Relaxed structures: PdPt2NiGe2

In PdPt2NiGe2, one Pt atom in 12 (next to 4 Ge, 3 Pd and 3 Pt) was replaced by Cu, Ir or Au. All runs used one cell of 36 atoms, in which the atoms and the lattice relaxed.

PdPt2NiGe2 (P3m1), relaxed in r2SCAN+SOC:
{"group": "P3m1", "cell": {"a": 4.006, "c": 6.492}, "sites": [["Ge", "1a", 0, 0, 0.8371], ["Ge", "1b", "1/3", "2/3", 0.3043], ["Ni", "1a", 0, 0, 0.2145], ["Pd", "1c", "2/3", "1/3", 0.9933], ["Pt", "1b", "1/3", "2/3", 0.7027], ["Pt", "1c", "2/3", "1/3", 0.4481]]}

PdPt2NiGe2 (P3m1), relaxed in HSE06:
{"group": "P3m1", "cell": {"a": 4.006, "c": 6.417}, "sites": [["Ge", "1a", 0, 0, 0.8338], ["Ge", "1b", "1/3", "2/3", 0.3011], ["Ni", "1a", 0, 0, 0.2164], ["Pd", "1c", "2/3", "1/3", 0.9916], ["Pt", "1b", "1/3", "2/3", 0.7055], ["Pt", "1c", "2/3", "1/3", 0.4517]]}

PdPt2NiGe2 (P3m1), relaxed in HISS:
{"group": "P3m1", "cell": {"a": 3.985, "c": 6.406}, "sites": [["Ge", "1a", 0, 0, 0.833], ["Ge", "1b", "1/3", "2/3", 0.3011], ["Ni", "1a", 0, 0, 0.217], ["Pd", "1c", "2/3", "1/3", 0.9916], ["Pt", "1b", "1/3", "2/3", 0.7054], ["Pt", "1c", "2/3", "1/3", 0.4519]]}

Cu substituting for Pt (next to 4 Ge, 3 Pd and 3 Pt) in PdPt2NiGe2 (P3m1), 1 in 12, relaxed in r2SCAN:
{"group": "P31m", "cell": {"a": 6.949, "c": 12.873}, "sites": [["Cu", "1a", 0, 0, 0.6513], ["Ge", "1a", 0, 0, 0.3508], ["Ge", "1a", 0, 0, 0.853], ["Ge", "2b", "1/3", "2/3", 0.3485], ["Ge", "2b", "1/3", "2/3", 0.8458], ["Ge", "3c", 0, 0.6605, 0.5815], ["Ge", "3c", 0, 0.6662, 0.0809], ["Ni", "3c", 0, 0.6644, 0.8907], ["Ni", "3c", 0, 0.6647, 0.3931], ["Pd", "3c", 0, 0.3207, 0.5077], ["Pd", "3c", 0, 0.3324, 0.0022], ["Pt", "1a", 0, 0, 0.1486], ["Pt", "2b", "1/3", "2/3", 0.1482], ["Pt", "2b", "1/3", "2/3", 0.6484], ["Pt", "3c", 0, 0.3226, 0.7719], ["Pt", "3c", 0, 0.3331, 0.2768]]}

Cu substituting for Pt (next to 4 Ge, 3 Pd and 3 Pt) in PdPt2NiGe2 (P3m1), 1 in 12, relaxed in PBEsol:
{"group": "P31m", "cell": {"a": 6.958, "c": 12.534}, "sites": [["Cu", "1a", 0, 0, 0.6497], ["Ge", "1a", 0, 0, 0.3537], ["Ge", "1a", 0, 0, 0.8576], ["Ge", "2b", "1/3", "2/3", 0.3531], ["Ge", "2b", "1/3", "2/3", 0.8491], ["Ge", "3c", 0, 0.6658, 0.5849], ["Ge", "3c", 0, 0.6662, 0.0822], ["Ni", "3c", 0, 0.6639, 0.888], ["Ni", "3c", 0, 0.6661, 0.3918], ["Pd", "3c", 0, 0.3251, 0.5075], ["Pd", "3c", 0, 0.3327, 0.0018], ["Pt", "1a", 0, 0, 0.1469], ["Pt", "2b", "1/3", "2/3", 0.1468], ["Pt", "2b", "1/3", "2/3", 0.6467], ["Pt", "3c", 0, 0.3208, 0.7691], ["Pt", "3c", 0, 0.3339, 0.275]]}

Cu substituting for Pt (next to 4 Ge, 3 Pd and 3 Pt) in PdPt2NiGe2 (P3m1), 1 in 12, relaxed in r2SCAN+SOC:
{"group": "P31m", "cell": {"a": 6.949, "c": 12.861}, "sites": [["Cu", "1a", 0, 0, 0.6513], ["Ge", "1a", 0, 0, 0.3508], ["Ge", "1a", 0, 0, 0.8524], ["Ge", "2b", "1/3", "2/3", 0.3485], ["Ge", "2b", "1/3", "2/3", 0.8462], ["Ge", "3c", 0, 0.6602, 0.5817], ["Ge", "3c", 0, 0.6664, 0.0812], ["Ni", "3c", 0, 0.6647, 0.3928], ["Ni", "3c", 0, 0.6648, 0.8904], ["Pd", "3c", 0, 0.3205, 0.5076], ["Pd", "3c", 0, 0.3327, 0.0021], ["Pt", "1a", 0, 0, 0.1488], ["Pt", "2b", "1/3", "2/3", 0.1483], ["Pt", "2b", "1/3", "2/3", 0.6486], ["Pt", "3c", 0, 0.3233, 0.772], ["Pt", "3c", 0, 0.3331, 0.2768]]}

Cu substituting for Pt (next to 4 Ge, 3 Pd and 3 Pt) in PdPt2NiGe2 (P3m1), 1 in 12, relaxed in HSE06:
{"group": "P31m", "cell": {"a": 6.957, "c": 12.692}, "sites": [["Cu", "1a", 0, 0, 0.6492], ["Ge", "1a", 0, 0, 0.3536], ["Ge", "1a", 0, 0, 0.8559], ["Ge", "2b", "1/3", "2/3", 0.3497], ["Ge", "2b", "1/3", "2/3", 0.8478], ["Ge", "3c", 0, 0.6558, 0.5827], ["Ge", "3c", 0, 0.6663, 0.0832], ["Ni", "3c", 0, 0.663, 0.3912], ["Ni", "3c", 0, 0.6641, 0.8896], ["Pd", "3c", 0, 0.3145, 0.5085], ["Pd", "3c", 0, 0.3322, 0.0031], ["Pt", "1a", 0, 0, 0.1473], ["Pt", "2b", "1/3", "2/3", 0.1468], ["Pt", "2b", "1/3", "2/3", 0.6476], ["Pt", "3c", 0, 0.3215, 0.7702], ["Pt", "3c", 0, 0.3326, 0.2749]]}

Cu substituting for Pt (next to 4 Ge, 3 Pd and 3 Pt) in PdPt2NiGe2 (P3m1), 1 in 12, relaxed in HISS:
{"group": "P31m", "cell": {"a": 6.923, "c": 12.667}, "sites": [["Cu", "1a", 0, 0, 0.6492], ["Ge", "1a", 0, 0, 0.3543], ["Ge", "1a", 0, 0, 0.8562], ["Ge", "2b", "1/3", "2/3", 0.3494], ["Ge", "2b", "1/3", "2/3", 0.8478], ["Ge", "3c", 0, 0.6539, 0.5828], ["Ge", "3c", 0, 0.6662, 0.0837], ["Ni", "3c", 0, 0.662, 0.3908], ["Ni", "3c", 0, 0.664, 0.8893], ["Pd", "3c", 0, 0.3118, 0.5086], ["Pd", "3c", 0, 0.3319, 0.003], ["Pt", "1a", 0, 0, 0.1474], ["Pt", "2b", "1/3", "2/3", 0.1468], ["Pt", "2b", "1/3", "2/3", 0.6477], ["Pt", "3c", 0, 0.3214, 0.7701], ["Pt", "3c", 0, 0.3321, 0.2747]]}

Ir substituting for Pt (next to 4 Ge, 3 Pd and 3 Pt) in PdPt2NiGe2 (P3m1), 1 in 12, relaxed in r2SCAN:
{"group": "P31m", "cell": {"a": 6.934, "c": 12.982}, "sites": [["Ge", "1a", 0, 0, 0.3475], ["Ge", "1a", 0, 0, 0.8387], ["Ge", "2b", "1/3", "2/3", 0.3495], ["Ge", "2b", "1/3", "2/3", 0.8487], ["Ge", "3c", 0, 0.6672, 0.0809], ["Ge", "3c", 0, 0.6714, 0.5841], ["Ir", "1a", 0, 0, 0.6446], ["Ni", "3c", 0, 0.6679, 0.3943], ["Ni", "3c", 0, 0.6687, 0.8927], ["Pd", "3c", 0, 0.3346, 0.0032], ["Pd", "3c", 0, 0.3378, 0.5037], ["Pt", "1a", 0, 0, 0.1482], ["Pt", "2b", "1/3", "2/3", 0.1488], ["Pt", "2b", "1/3", "2/3", 0.6479], ["Pt", "3c", 0, 0.3337, 0.2762], ["Pt", "3c", 0, 0.3361, 0.7754]]}

Ir substituting for Pt (next to 4 Ge, 3 Pd and 3 Pt) in PdPt2NiGe2 (P3m1), 1 in 12, relaxed in PBEsol:
{"group": "P31m", "cell": {"a": 6.945, "c": 12.662}, "sites": [["Ge", "1a", 0, 0, 0.352], ["Ge", "1a", 0, 0, 0.8424], ["Ge", "2b", "1/3", "2/3", 0.3527], ["Ge", "2b", "1/3", "2/3", 0.852], ["Ge", "3c", 0, 0.6672, 0.0823], ["Ge", "3c", 0, 0.6705, 0.5855], ["Ir", "1a", 0, 0, 0.6432], ["Ni", "3c", 0, 0.6673, 0.3923], ["Ni", "3c", 0, 0.6684, 0.8907], ["Pd", "3c", 0, 0.3344, 0.0033], ["Pd", "3c", 0, 0.3371, 0.5037], ["Pt", "1a", 0, 0, 0.1472], ["Pt", "2b", "1/3", "2/3", 0.1475], ["Pt", "2b", "1/3", "2/3", 0.6465], ["Pt", "3c", 0, 0.3332, 0.2744], ["Pt", "3c", 0, 0.3357, 0.7736]]}

Ir substituting for Pt (next to 4 Ge, 3 Pd and 3 Pt) in PdPt2NiGe2 (P3m1), 1 in 12, relaxed in r2SCAN+SOC:
{"group": "P31m", "cell": {"a": 6.935, "c": 12.966}, "sites": [["Ge", "1a", 0, 0, 0.3477], ["Ge", "1a", 0, 0, 0.8391], ["Ge", "2b", "1/3", "2/3", 0.3493], ["Ge", "2b", "1/3", "2/3", 0.8486], ["Ge", "3c", 0, 0.6671, 0.0812], ["Ge", "3c", 0, 0.6712, 0.5843], ["Ir", "1a", 0, 0, 0.6447], ["Ni", "3c", 0, 0.6677, 0.394], ["Ni", "3c", 0, 0.6686, 0.8925], ["Pd", "3c", 0, 0.3345, 0.0031], ["Pd", "3c", 0, 0.3377, 0.5036], ["Pt", "1a", 0, 0, 0.1484], ["Pt", "2b", "1/3", "2/3", 0.149], ["Pt", "2b", "1/3", "2/3", 0.6481], ["Pt", "3c", 0, 0.3336, 0.2761], ["Pt", "3c", 0, 0.336, 0.7754]]}

Ir substituting for Pt (next to 4 Ge, 3 Pd and 3 Pt) in PdPt2NiGe2 (P3m1), 1 in 12, relaxed in HSE06:
{"group": "P31m", "cell": {"a": 6.931, "c": 12.835}, "sites": [["Ge", "1a", 0, 0, 0.3494], ["Ge", "1a", 0, 0, 0.8393], ["Ge", "2b", "1/3", "2/3", 0.3514], ["Ge", "2b", "1/3", "2/3", 0.8503], ["Ge", "3c", 0, 0.6672, 0.0825], ["Ge", "3c", 0, 0.6717, 0.5864], ["Ir", "1a", 0, 0, 0.6434], ["Ni", "3c", 0, 0.6682, 0.3935], ["Ni", "3c", 0, 0.6687, 0.8914], ["Pd", "3c", 0, 0.3348, 0.0038], ["Pd", "3c", 0, 0.3382, 0.504], ["Pt", "1a", 0, 0, 0.1472], ["Pt", "2b", "1/3", "2/3", 0.1478], ["Pt", "2b", "1/3", "2/3", 0.6466], ["Pt", "3c", 0, 0.3338, 0.2745], ["Pt", "3c", 0, 0.3364, 0.7735]]}

Ir substituting for Pt (next to 4 Ge, 3 Pd and 3 Pt) in PdPt2NiGe2 (P3m1), 1 in 12, relaxed in HISS:
{"group": "P31m", "cell": {"a": 6.894, "c": 12.818}, "sites": [["Ge", "1a", 0, 0, 0.3493], ["Ge", "1a", 0, 0, 0.839], ["Ge", "2b", "1/3", "2/3", 0.3515], ["Ge", "2b", "1/3", "2/3", 0.8503], ["Ge", "3c", 0, 0.6673, 0.0829], ["Ge", "3c", 0, 0.6719, 0.5867], ["Ir", "1a", 0, 0, 0.6435], ["Ni", "3c", 0, 0.6684, 0.3933], ["Ni", "3c", 0, 0.6687, 0.8911], ["Pd", "3c", 0, 0.3349, 0.0038], ["Pd", "3c", 0, 0.3385, 0.5038], ["Pt", "1a", 0, 0, 0.1473], ["Pt", "2b", "1/3", "2/3", 0.1478], ["Pt", "2b", "1/3", "2/3", 0.6467], ["Pt", "3c", 0, 0.3339, 0.2744], ["Pt", "3c", 0, 0.3366, 0.7734]]}

Au substituting for Pt (next to 4 Ge, 3 Pd and 3 Pt) in PdPt2NiGe2 (P3m1), 1 in 12, relaxed in r2SCAN:
{"group": "P31m", "cell": {"a": 6.949, "c": 13.05}, "sites": [["Au", "1a", 0, 0, 0.6516], ["Ge", "1a", 0, 0, 0.3493], ["Ge", "1a", 0, 0, 0.8588], ["Ge", "2b", "1/3", "2/3", 0.3455], ["Ge", "2b", "1/3", "2/3", 0.8479], ["Ge", "3c", 0, 0.6483, 0.575], ["Ge", "3c", 0, 0.6662, 0.0818], ["Ni", "3c", 0, 0.6623, 0.3898], ["Ni", "3c", 0, 0.6647, 0.8941], ["Pd", "3c", 0, 0.3165, 0.5026], ["Pd", "3c", 0, 0.3321, 0.0046], ["Pt", "1a", 0, 0, 0.1492], ["Pt", "2b", "1/3", "2/3", 0.1484], ["Pt", "2b", "1/3", "2/3", 0.6509], ["Pt", "3c", 0, 0.3298, 0.7785], ["Pt", "3c", 0, 0.332, 0.2756]]}

Au substituting for Pt (next to 4 Ge, 3 Pd and 3 Pt) in PdPt2NiGe2 (P3m1), 1 in 12, relaxed in PBEsol:
{"group": "P31m", "cell": {"a": 6.953, "c": 12.744}, "sites": [["Au", "1a", 0, 0, 0.6506], ["Ge", "1a", 0, 0, 0.3515], ["Ge", "1a", 0, 0, 0.8621], ["Ge", "2b", "1/3", "2/3", 0.3495], ["Ge", "2b", "1/3", "2/3", 0.8514], ["Ge", "3c", 0, 0.6526, 0.5768], ["Ge", "3c", 0, 0.6663, 0.0831], ["Ni", "3c", 0, 0.6642, 0.388], ["Ni", "3c", 0, 0.6651, 0.892], ["Pd", "3c", 0, 0.3211, 0.5026], ["Pd", "3c", 0, 0.3325, 0.0046], ["Pt", "1a", 0, 0, 0.1477], ["Pt", "2b", "1/3", "2/3", 0.1472], ["Pt", "2b", "1/3", "2/3", 0.6497], ["Pt", "3c", 0, 0.3303, 0.7765], ["Pt", "3c", 0, 0.333, 0.2737]]}

Au substituting for Pt (next to 4 Ge, 3 Pd and 3 Pt) in PdPt2NiGe2 (P3m1), 1 in 12, relaxed in r2SCAN+SOC:
{"group": "P31m", "cell": {"a": 6.948, "c": 13.028}, "sites": [["Au", "1a", 0, 0, 0.6517], ["Ge", "1a", 0, 0, 0.3491], ["Ge", "1a", 0, 0, 0.8584], ["Ge", "2b", "1/3", "2/3", 0.3457], ["Ge", "2b", "1/3", "2/3", 0.8479], ["Ge", "3c", 0, 0.6494, 0.5756], ["Ge", "3c", 0, 0.6663, 0.0821], ["Ni", "3c", 0, 0.6626, 0.3898], ["Ni", "3c", 0, 0.6648, 0.8937], ["Pd", "3c", 0, 0.3176, 0.5026], ["Pd", "3c", 0, 0.3322, 0.0044], ["Pt", "1a", 0, 0, 0.1493], ["Pt", "2b", "1/3", "2/3", 0.1485], ["Pt", "2b", "1/3", "2/3", 0.6509], ["Pt", "3c", 0, 0.33, 0.7782], ["Pt", "3c", 0, 0.3322, 0.2755]]}

Au substituting for Pt (next to 4 Ge, 3 Pd and 3 Pt) in PdPt2NiGe2 (P3m1), 1 in 12, relaxed in HSE06:
{"group": "P31m", "cell": {"a": 6.951, "c": 12.886}, "sites": [["Au", "1a", 0, 0, 0.651], ["Ge", "1a", 0, 0, 0.351], ["Ge", "1a", 0, 0, 0.8611], ["Ge", "2b", "1/3", "2/3", 0.347], ["Ge", "2b", "1/3", "2/3", 0.8494], ["Ge", "3c", 0, 0.6483, 0.5764], ["Ge", "3c", 0, 0.666, 0.084], ["Ni", "3c", 0, 0.6622, 0.388], ["Ni", "3c", 0, 0.6648, 0.893], ["Pd", "3c", 0, 0.3161, 0.5034], ["Pd", "3c", 0, 0.3317, 0.0054], ["Pt", "1a", 0, 0, 0.148], ["Pt", "2b", "1/3", "2/3", 0.1474], ["Pt", "2b", "1/3", "2/3", 0.6495], ["Pt", "3c", 0, 0.3299, 0.7767], ["Pt", "3c", 0, 0.332, 0.2739]]}

Au substituting for Pt (next to 4 Ge, 3 Pd and 3 Pt) in PdPt2NiGe2 (P3m1), 1 in 12, relaxed in HISS:
{"group": "P31m", "cell": {"a": 6.916, "c": 12.861}, "sites": [["Au", "1a", 0, 0, 0.6511], ["Ge", "1a", 0, 0, 0.3514], ["Ge", "1a", 0, 0, 0.8613], ["Ge", "2b", "1/3", "2/3", 0.3467], ["Ge", "2b", "1/3", "2/3", 0.8493], ["Ge", "3c", 0, 0.6473, 0.5766], ["Ge", "3c", 0, 0.6659, 0.0845], ["Ni", "3c", 0, 0.6616, 0.3878], ["Ni", "3c", 0, 0.6647, 0.8927], ["Pd", "3c", 0, 0.3149, 0.5034], ["Pd", "3c", 0, 0.3314, 0.0053], ["Pt", "1a", 0, 0, 0.148], ["Pt", "2b", "1/3", "2/3", 0.1475], ["Pt", "2b", "1/3", "2/3", 0.6495], ["Pt", "3c", 0, 0.3299, 0.7766], ["Pt", "3c", 0, 0.3315, 0.2738]]}
